Relaxed structures: InGaSe2

In InGaSe2, one Se atom in 14 (next to 3 In) was replaced by P, Sb or Te. All runs used one cell of 28 atoms, in which the atoms and the lattice relaxed.

InGaSe2 (R3m), relaxed in PBE+D3(BJ) (Quantum ESPRESSO):
{"group": "R3m", "cell": {"a": 3.888, "c": 24.47}, "sites": [["Ga", "3a", 0, 0, 0.1121], ["In", "3a", 0, 0, 0.005], ["Se", "3a", 0, 0, 0.6158], ["Se", "3a", 0, 0, 0.8249]]}

P substituting for Se (next to 3 In) in InGaSe2 (R3m), 1 in 14, relaxed in PBE+D3(BJ) (Quantum ESPRESSO):
{"group": "R3", "cell": {"a": 10.34, "c": 23.825}, "sites": [["Ga", "3a", 0, 0, 0.4003], ["Ga", "9b", 0.0476, 0.2396, 0.0642], ["Ga", "9b", 0.1425, 0.7138, 0.3998], ["In", "3a", 0, 0, 0.2911], ["In", "9b", 0.0455, 0.2272, 0.9531], ["In", "9b", 0.1419, 0.7141, 0.2901], ["P", "3a", 0, 0, 0.9001], ["Se", "3a", 0, 0, 0.1101], ["Se", "9b", 0.0465, 0.2367, 0.5675], ["Se", "9b", 0.0472, 0.2376, 0.7796], ["Se", "9b", 0.1426, 0.7153, 0.1126], ["Se", "9b", 0.1441, 0.7133, 0.9006]]}

Sb substituting for Se (next to 3 In) in InGaSe2 (R3m), 1 in 14, relaxed in PBE+D3(BJ) (Quantum ESPRESSO):
{"group": "R3", "cell": {"a": 10.418, "c": 24.032}, "sites": [["Ga", "3a", 0, 0, 0.4013], ["Ga", "9b", 0.0503, 0.241, 0.0646], ["Ga", "9b", 0.1412, 0.7135, 0.3993], ["In", "3a", 0, 0, 0.2927], ["In", "9b", 0.0497, 0.2391, 0.9545], ["In", "9b", 0.1383, 0.7087, 0.2903], ["Sb", "3a", 0, 0, 0.8895], ["Se", "3a", 0, 0, 0.1092], ["Se", "9b", 0.0408, 0.2328, 0.5689], ["Se", "9b", 0.0466, 0.2374, 0.7781], ["Se", "9b", 0.1415, 0.7136, 0.113], ["Se", "9b", 0.1443, 0.7087, 0.9017]]}

Te substituting for Se (next to 3 In) in InGaSe2 (R3m), 1 in 14, relaxed in PBE+D3(BJ) (Quantum ESPRESSO):
{"group": "R3", "cell": {"a": 10.336, "c": 24.651}, "sites": [["Ga", "3a", 0, 0, 0.3986], ["Ga", "9b", 0.05, 0.2401, 0.064], ["Ga", "9b", 0.1424, 0.7139, 0.3977], ["In", "3a", 0, 0, 0.2922], ["In", "9b", 0.0507, 0.2452, 0.9578], ["In", "9b", 0.1408, 0.7112, 0.2914], ["Se", "3a", 0, 0, 0.1087], ["Se", "9b", 0.044, 0.2353, 0.5696], ["Se", "9b", 0.0475, 0.2393, 0.7762], ["Se", "9b", 0.142, 0.7133, 0.1107], ["Se", "9b", 0.1429, 0.7104, 0.9025], ["Te", "3a", 0, 0, 0.8944]]}
